Relaxed structures: WTiO4

Films of WTiO4 with (100) faces were cut to different thicknesses. Each has the bulk's composition, and bare surfaces. Indices refer to the conventional cell of the ordered crystal (Pmma). The in-plane lattice was held at the bulk's, and all atoms relaxed.

WTiO4 (Pmma), relaxed in r2SCAN:
{"group": "Pmma", "cell": {"a": 3.949, "b": 3.821, "c": 9.036}, "sites": [["O", "2e", 0.25, 0, 0.3738], ["O", "2e", 0.25, 0, 0.8991], ["O", "2f", 0.25, 0.5, 0.1637], ["O", "2f", 0.25, 0.5, 0.6183], ["Ti", "2e", 0.25, 0, 0.108], ["W", "2f", 0.25, 0.5, 0.3865]]}

The (100) surface of WTiO4 (Pmma), 3.9 Å film, relaxed in r2SCAN:
12
Lattice="3.8206 0 0 0 9.0377 0 0 0 14.9664" pbc="T T F"
O 1.91 7.607 6.162
O 1.91 3.772 6.371
O 0 0.764 6.521
O 0 5.848 6.472
Ti 0 7.92 6.726
W 1.91 5.744 6.824
W 1.91 3.294 8.142
Ti 0 1.117 8.24
O 0 8.274 8.445
O 0 3.189 8.494
O 1.91 5.266 8.595
O 1.91 1.431 8.804

The (100) surface of WTiO4 (Pmma), 5.9 Å film, relaxed in r2SCAN:
18
Lattice="3.8206 0 0 0 9.0377 0 0 0 16.9328" pbc="T T F"
O 1.91 7.642 5.9
O 0 5.822 6.379
O 0 0.698 6.582
W 1.91 5.783 6.629
Ti 0 7.985 6.576
O 1.91 3.815 6.816
Ti 0 1.06 8.466
O 1.91 1.066 8.466
W 1.91 3.02 8.466
O 0 3.076 8.466
O 1.91 5.764 8.466
O 0 7.99 8.466
O 1.91 3.815 10.117
W 1.91 5.783 10.304
O 0 0.698 10.351
Ti 0 7.985 10.356
O 0 5.822 10.554
O 1.91 7.642 11.033

The (100) surface of WTiO4 (Pmma), 7.9 Å film, relaxed in r2SCAN:
24
Lattice="3.8206 0 0 0 9.0377 0 0 0 18.8992" pbc="T T F"
O 1.91 7.696 5.91
O 1.91 3.759 6.367
O 0 5.908 6.381
O 0 0.809 6.577
Ti 0 7.972 6.631
W 1.91 5.91 6.658
W 1.91 3.4 8.11
Ti 0 1.119 8.324
O 0 3.247 8.397
O 0 8.239 8.442
O 1.91 5.341 8.491
O 1.91 1.49 8.603
O 1.91 7.548 10.296
O 1.91 3.697 10.409
O 0 0.799 10.457
O 0 5.791 10.502
Ti 0 7.918 10.575
W 1.91 5.637 10.789
W 1.91 3.128 12.241
Ti 0 1.066 12.268
O 0 8.228 12.322
O 0 3.129 12.518
O 1.91 5.279 12.532
O 1.91 1.341 12.989
